Relaxed structures: Li2Ag4SnGe

One point defect at a time was put into Li2Ag4SnGe: Ge-on-Li antisite; Li-on-Ge antisite; Ag-on-Ge antisite. The perfect cell has 32 atoms. Its lattice was held, and the atoms relaxed.

Li2Ag4SnGe (R-3m), relaxed in PBEsol (GPAW):
{"group": "R-3m", "cell": {"a": 4.547, "c": 22.306}, "sites": [["Ag", "6c", 0, 0, 0.1285], ["Ag", "6c", 0, 0, 0.3799], ["Ge", "3b", 0, 0, 0.5], ["Li", "6c", 0, 0, 0.2509], ["Sn", "3a", 0, 0, 0]]}

A neutral Ge-on-Li antisite in Li2Ag4SnGe (R-3m), 32-atom cell, relaxed in PBEsol (GPAW):
{"group": "R3m", "cell": {"a": 9.094, "c": 22.306}, "sites": [["Ag", "3a", 0, 0, 0.1219], ["Ag", "3a", 0, 0, 0.3718], ["Ag", "3a", 0, 0, 0.6116], ["Ag", "3a", 0, 0, 0.8693], ["Ag", "9b", 0.1686, 0.3372, 0.9574], ["Ag", "9b", 0.1691, 0.3382, 0.4637], ["Ag", "9b", 0.1713, 0.3427, 0.7158], ["Ag", "9b", 0.174, 0.348, 0.2051], ["Ge", "3a", 0, 0, 0.2437], ["Ge", "3a", 0, 0, 0.4916], ["Ge", "9b", 0.0008, 0.5004, 0.5017], ["Li", "3a", 0, 0, 0.7468], ["Li", "9b", 0.17, 0.3399, 0.5863], ["Li", "9b", 0.1708, 0.3417, 0.0835], ["Sn", "3a", 0, 0, 0.9965], ["Sn", "9b", 0.1737, 0.3473, 0.3353]]}

A neutral Li-on-Ge antisite in Li2Ag4SnGe (R-3m), 32-atom cell, relaxed in PBEsol (GPAW):
{"group": "R-3m", "cell": {"a": 9.094, "c": 22.306}, "sites": [["Ag", "6c", 0, 0, 0.1193], ["Ag", "6c", 0, 0, 0.3717], ["Ag", "18h", 0.0001, 0.5001, 0.1201], ["Ag", "18h", 0.0015, 0.5007, 0.6288], ["Ge", "9e", 0, 0.5, 0], ["Li", "3a", 0, 0, 0], ["Li", "6c", 0, 0, 0.2494], ["Li", "18h", 0.0018, 0.5009, 0.2487], ["Sn", "3b", 0, 0, 0.5], ["Sn", "9d", 0, 0.5, 0.5]]}

A neutral Ag-on-Ge antisite in Li2Ag4SnGe (R-3m), 32-atom cell, relaxed in PBEsol (GPAW):
{"group": "R-3m", "cell": {"a": 9.094, "c": 22.306}, "sites": [["Ag", "3a", 0, 0, 0], ["Ag", "6c", 0, 0, 0.1235], ["Ag", "6c", 0, 0, 0.372], ["Ag", "18h", 0.0005, 0.5002, 0.1202], ["Ag", "18h", 0.0062, 0.5031, 0.3719], ["Ge", "9e", 0, 0.5, 0], ["Li", "6c", 0, 0, 0.2496], ["Li", "18h", 0.0026, 0.5013, 0.7502], ["Sn", "3b", 0, 0, 0.5], ["Sn", "9d", 0, 0.5, 0.5]]}
